Orthorhombic VSnO4 from first principles

This crystal was built from VO2 (Pnma) by making a 2 + 2 superlattice of V and W (100) planes, then replacing W by Sn.

Method
We optimised the atoms and lattice with plane-wave PBEsol in our DFT code, keeping the symmetry. For comparison we relaxed it with r2SCAN (our DFT code) and the hybrid HISS (our DFT code).

Computing times, on virtual CPUs of a shared Intel Xeon server
Method | k-points | One run
PBEsol (our DFT code) | 12×7×4 | 3.4 min on 1 CPU
TM (VASP) | 12×7×4 | not given
r2SCAN (our DFT code) | 12×7×4 | 3.9 min on 2 CPUs
HSE06 (our DFT code) | 11×7×4 | 3.1 min on 16 CPUs
HISS (our DFT code) | 11×7×4 | 4.6 min on 16 CPUs
PBEsol+DMFT (w2dynamics) | 12×8×4 | not given
One run is the wall time to compute the 12-atom cell from scratch, at fixed geometry with those k-points, plus any analysis of its bands, orbitals and charges, which differs between methods. DMFT's k-points and times are for primitive cells, which can have fewer atoms, and one run covers its bands and all the iterations of its loop.

PBEsol often misses the gap of magnetic compounds like this one. HISS is a doubly range-separated hybrid on PBE, with exact exchange only at middle range. Bulk VSnO4 was computed with parallel spins. At its relaxed geometry under PBEsol, the lower of two antiparallel starts ends about 80 meV per magnetic atom higher, and no other order was tried.

Structure
The crystal is orthorhombic (Pmn21). Its primitive cell in POSCAR format:
VSnO4
1.0
3.0478 0 0
0 4.925 0
0 0 9.6899
O Sn V
8 2 2
Direct
0.75 0.6245 0.2705
0.25 0.3656 0.7333
0.25 0.1245 0.2295
0.75 0.8656 0.7667
0.75 0.2934 0.492
0.25 0.702 0.5491
0.25 0.7934 0.008
0.75 0.202 0.9509
0.75 0.9292 0.1267
0.25 0.4292 0.3733
0.25 0.0852 0.8513
0.75 0.5852 0.6487

Properties
Property | PBEsol | r2SCAN | HISS
Formation energy (eV/atom) | −1.956 | −2.121 | n/a
Spin moment per atom (μB) | 0.17 | 0.17 | 0.17
Volume per atom (Å³) | 12.12 | 12.05 | 11.87
Bulk modulus (GPa) | 68 | n/a | n/a
Shear modulus (GPa) | 44 | n/a | n/a
Debye temperature from elasticity (K) | 414 | n/a | n/a

It has no band gap in PBEsol. The machine-learned potential PET-OMat-S has no result, as it relaxes the parent to another structure. Dynamical mean-field theory (PBEsol+DMFT in w2dynamics; U = 5.8 eV and J = 0.64 eV on V d; a static U of 8 eV on O p) describes the paramagnet at 600 K. Such results depend on U and J, and some true Mott insulators stay metals. The paramagnet is a bad metal, in which d electrons of V scatter too strongly to form quasiparticles, so it has no mass enhancement. It has unscreened d moments of up to 1.0 μB.

Stability
At 0 K, PBEsol finds no imaginary vibration at the zone centre, though r2SCAN finds it unstable, with imaginary vibration at the zone centre (down to 255i cm⁻¹).